Relaxed structures: TlSe

The crystal structure of TlSe was changed from I4/mcm to zinc blende or Pm-3m. The composition was held, and the atoms and the lattice relaxed within each structure's symmetry.

TlSe (I4/mcm), relaxed in PBE (VASP):
{"group": "I4/mcm", "cell": {"a": 8.254, "c": 7.152}, "sites": [["Se", "8h", 0.1769, 0.3231, 0], ["Tl", "4a", 0, 0, 0.25], ["Tl", "4b", 0, 0.5, 0.25]]}

TlSe (I4/mcm), relaxed in r2SCAN (GPAW):
{"group": "I4/mcm", "cell": {"a": 8.127, "c": 7.068}, "sites": [["Se", "8h", 0.1772, 0.3228, 0], ["Tl", "4a", 0, 0, 0.25], ["Tl", "4b", 0, 0.5, 0.25]]}

TlSe (F-43m), unstable to distortion according to a learned potential, relaxed in PBE (VASP):
{"group": "F-43m", "cell": {"a": 6.745}, "sites": [["Se", "4d", 0.25, 0.25, 0.75], ["Tl", "4a", 0, 0, 0]]}

TlSe (F-43m), unstable to distortion according to a learned potential, relaxed in r2SCAN (GPAW):
{"group": "F-43m", "cell": {"a": 6.646}, "sites": [["Se", "4d", 0.25, 0.25, 0.75], ["Tl", "4a", 0, 0, 0]]}

TlSe (F-43m), unstable to distortion according to a learned potential, relaxed in LDA (SIESTA):
{"group": "F-43m", "cell": {"a": 6.563}, "sites": [["Se", "4d", 0.25, 0.25, 0.75], ["Tl", "4a", 0, 0, 0]]}

TlSe (Pm-3m), unstable to distortion according to a learned potential, relaxed in PBE (VASP):
{"group": "Pm-3m", "cell": {"a": 3.755}, "sites": [["Se", "1a", 0, 0, 0], ["Tl", "1b", 0.5, 0.5, 0.5]]}

TlSe (Pm-3m), unstable to distortion according to a learned potential, relaxed in LDA (GPAW):
{"group": "Pm-3m", "cell": {"a": 3.608}, "sites": [["Se", "1a", 0, 0, 0], ["Tl", "1b", 0.5, 0.5, 0.5]]}
